Relaxed structures: CaSrF4

One point defect at a time was put into CaSrF4: F vacancy (10-fold site); Ca vacancy; F interstitial. The perfect cell has 24 atoms. Its lattice was held, and the atoms relaxed.

A neutral F vacancy (10-fold site) in CaSrF4 (R-3m), 24-atom cell, spin-polarized, relaxed in PBEsol (VASP):
{"group": "R3m", "cell": {"a": 7.933, "c": 19.348}, "sites": [["Ca", "3a", 0, 0, 0.5007], ["Ca", "9b", 0.1695, 0.339, 0.8328], ["F", "3a", 0, 0, 0.1288], ["F", "3a", 0, 0, 0.3804], ["F", "3a", 0, 0, 0.6209], ["F", "9b", 0, 0.5, 0.8705], ["F", "9b", 0.167, 0.3341, 0.9537], ["F", "9b", 0.1676, 0.3352, 0.7124], ["F", "9b", 0.1692, 0.3385, 0.4632], ["Sr", "3a", 0, 0, 0.9998], ["Sr", "9b", 0.167, 0.3341, 0.3335]]}

A neutral Ca vacancy in CaSrF4 (R-3m), 24-atom cell, spin-polarized, relaxed in PBEsol (VASP):
{"group": "R-3m", "cell": {"a": 7.933, "c": 19.348}, "sites": [["Ca", "9e", 0, 0.5, 0], ["F", "6c", 0, 0, 0.1288], ["F", "6c", 0, 0, 0.3719], ["F", "18h", 0.0052, 0.5026, 0.1203], ["F", "18h", 0.0291, 0.5145, 0.3718], ["Sr", "3b", 0, 0, 0.5], ["Sr", "9d", 0, 0.5, 0.5]]}

A neutral F interstitial in CaSrF4 (R-3m), 24-atom cell, spin-polarized, relaxed in PBEsol (VASP):
{"group": "R3m", "cell": {"a": 7.933, "c": 19.348}, "sites": [["Ca", "3a", 0, 0, 0.0009], ["Ca", "9b", 0.17, 0.3399, 0.3308], ["F", "3a", 0, 0, 0.1206], ["F", "3a", 0, 0, 0.2622], ["F", "3a", 0, 0, 0.3668], ["F", "3a", 0, 0, 0.6267], ["F", "3a", 0, 0, 0.8766], ["F", "9b", 0.0047, 0.5024, 0.1184], ["F", "9b", 0.0095, 0.5047, 0.3721], ["F", "9b", 0.0178, 0.5089, 0.6317], ["F", "9b", 0.1721, 0.3441, 0.2107], ["Sr", "3a", 0, 0, 0.4989], ["Sr", "9b", 0.1671, 0.3343, 0.8347]]}
